Relaxed structures: Nb

The outermost plane of Nb on both faces of a (111) film of Nb was replaced by Ti, W or Au. The film has 11 atoms in its cell. They relaxed, at the in-plane lattice that an earlier step gave it.

A (111) film of Nb, about 10 Å thick, relaxed in PBE (GPAW):
11
Lattice="4.6708 0 0 -2.3354 4.045 0 0 0 22.5342" pbc="T T F"
Nb 2.335 1.348 6.82
Nb 0 2.697 7.489
Nb 0 0 8.311
Nb 2.335 1.348 9.428
Nb 0 2.697 10.291
Nb 0 0 11.267
Nb 2.335 1.348 12.243
Nb 0 2.697 13.106
Nb 0 0 14.223
Nb 2.335 1.348 15.045
Nb 0 2.697 15.714

A (111) film of Nb, about 10 Å thick, with Ti for the outermost Nb, relaxed in PBE (GPAW):
11
Lattice="4.6708 0 0 -2.3354 4.045 0 0 0 21.8943" pbc="T T F"
Ti 2.335 1.348 6.411
Nb 0 2.697 7.272
Nb 0 0 8.04
Nb 2.335 1.348 9.055
Nb 0 2.697 9.979
Nb 0 0 10.947
Nb 2.335 1.348 11.915
Nb 0 2.697 12.839
Nb 0 0 13.854
Nb 2.335 1.348 14.623
Ti 0 2.697 15.484

A (111) film of Nb, about 10 Å thick, with W for the outermost Nb, relaxed in PBE (GPAW):
11
Lattice="4.6708 0 0 -2.3354 4.045 0 0 0 21.8943" pbc="T T F"
W 2.335 1.348 6.612
Nb 0 2.697 7.186
Nb 0 0 7.992
Nb 2.335 1.348 9.093
Nb 0 2.697 9.997
Nb 0 0 10.947
Nb 2.335 1.348 11.898
Nb 0 2.697 12.801
Nb 0 0 13.902
Nb 2.335 1.348 14.709
W 0 2.697 15.283

A (111) film of Nb, about 10 Å thick, with Au for the outermost Nb, relaxed in PBE (GPAW):
11
Lattice="4.6708 0 0 -2.3354 4.045 0 0 0 21.8943" pbc="T T F"
Au 2.335 1.348 6.375
Nb 0 2.697 7.279
Nb 0 0 8.073
Nb 2.335 1.348 9.069
Nb 0 2.697 9.976
Nb 0 0 10.947
Nb 2.335 1.348 11.918
Nb 0 2.697 12.826
Nb 0 0 13.821
Nb 2.335 1.348 14.616
Au 0 2.697 15.519
